Relaxed structures: Sb2STe2

The amount of As in Sb2STe2 was varied, by putting it in place of one Te atom (3-fold site) in cells of 35, 20 and 10 atoms. In each cell the atoms and the lattice relaxed.

As substituting for Te (3-fold site) in Sb2STe2 (R3m), 7.14% As, relaxed in PBE+D3(BJ) (VASP):
{"group": "R3", "cell": {"a": 10.876, "c": 28.787}, "sites": [["As", "3a", 0, 0, 0.9182], ["S", "3a", 0, 0, 0.5006], ["S", "9b", 0.0418, 0.2334, 0.1682], ["S", "9b", 0.1456, 0.7142, 0.5023], ["Sb", "3a", 0, 0, 0.1227], ["Sb", "3a", 0, 0, 0.3139], ["Sb", "9b", 0.0444, 0.224, 0.9735], ["Sb", "9b", 0.0528, 0.241, 0.7889], ["Sb", "9b", 0.1395, 0.7071, 0.12], ["Sb", "9b", 0.1435, 0.7155, 0.3141], ["Te", "3a", 0, 0, 0.7191], ["Te", "9b", 0.0443, 0.238, 0.3867], ["Te", "9b", 0.0497, 0.2375, 0.5845], ["Te", "9b", 0.1412, 0.7124, 0.918], ["Te", "9b", 0.1426, 0.7138, 0.719]]}

As substituting for Te (3-fold site) in Sb2STe2 (R3m), 12.5% As, relaxed in PBE+D3(BJ) (VASP):
{"group": "R3m", "cell": {"a": 8.179, "c": 28.557}, "sites": [["As", "3a", 0, 0, 0.7047], ["S", "3a", 0, 0, 0.2895], ["S", "9b", 0.0024, 0.5012, 0.2905], ["Sb", "3a", 0, 0, 0.0982], ["Sb", "3a", 0, 0, 0.91], ["Sb", "9b", 0.1683, 0.3366, 0.24], ["Sb", "9b", 0.1741, 0.3482, 0.4263], ["Te", "3a", 0, 0, 0.5061], ["Te", "9b", 0.0025, 0.5012, 0.5061], ["Te", "9b", 0.0027, 0.5013, 0.7011]]}

As substituting for Te (3-fold site) in Sb2STe2 (R3m), 25% As, relaxed in PBE+D3(BJ) (VASP):
10
Lattice="-4.0555 0 0 2.0278 -3.5122 0 2.0278 -1.1707 18.822" pbc="T T T"
Sb -2.028 -1.171 2.316
As 0 -2.341 3.725
S 2.028 -3.512 5.775
Sb -2.028 -1.171 7.172
Te 0 -2.341 9.16
Sb 2.028 -3.512 11.356
Te -2.028 -1.171 13.149
S 0 -2.341 15.324
Sb 2.028 -3.512 16.818
Te -2.028 -1.171 18.725
